AuCd4 (I4/m)

This crystal was derived from AuAg4 (I4/m) by replacing Ag by Cd.

How was it computed?
Our DFT code relaxed the cell in r2SCAN, with our DFT code's soft PAW datasets, plane waves to 500 eV, Gaussian smearing of 0.1 eV. A copy was also relaxed with PBEsol (our DFT code), the machine-learned potential SevenNet-l3i5 and BEEF-vdW (VASP).

Computing times, on virtual CPUs of a shared AMD EPYC server
Method | k-points | One run
r2SCAN (our DFT code) | 10×10×10 | 1.7 min on 1 CPU
PBEsol (our DFT code) | 10×10×10 | 54 s on 1 CPU
BEEF-vdW (VASP) | 10×10×10 | not given
r2SCAN+SOC (our DFT code) | 10×10×10 | 2.4 min on 2 CPUs
SevenNet-l3i5 | n/a | under 1 s on 1 CPU
One run is the wall time to compute the 5-atom cell from scratch, at fixed geometry with those k-points, plus any analysis of its bands, orbitals and charges, which differs between methods.

BEEF-vdW is a GGA with nonlocal correlation for dispersion forces, fitted with surface chemistry in mind. The density of states is a broadened average over interpolated bands, and can be 20% or more from the value at the Fermi level itself.

Where are the atoms?
The crystal is tetragonal (I4/m). Its primitive cell in JSON:
{"lattice_angstrom": [[-3.4384, 3.4384, 2.125], [3.4384, -3.4384, 2.125], [3.4384, 3.4384, -2.125]], "species": ["Cd", "Cd", "Cd", "Cd", "Au"], "fractional": [[0.2031, 0.3988, 0.6019], [0.7969, 0.6012, 0.3981], [0.6012, 0.2031, 0.8043], [0.3988, 0.7969, 0.1957], [0.0, 0.0, 0.0]]}

What does the calculation predict?
Method | Formation energy (eV/atom) | Volume per atom (Å³) | Density of states at E_F (states/eV per atom) | Highest phonon at Γ (cm⁻¹)
r2SCAN | −0.069 | 20.10 | 0.35 | n/a
PBEsol | −0.066 | 19.42 | 0.35 | 131
SevenNet-l3i5 | −0.088 | 20.86 | n/a | 118
BEEF-vdW | −0.055 | 22.15 | 0.39 | n/a

It has no band gap in r2SCAN, and the states at the Fermi level are mainly Cd s and Cd p.

What is known of its stability?
At 0 K, r2SCAN finds it unstable against strain.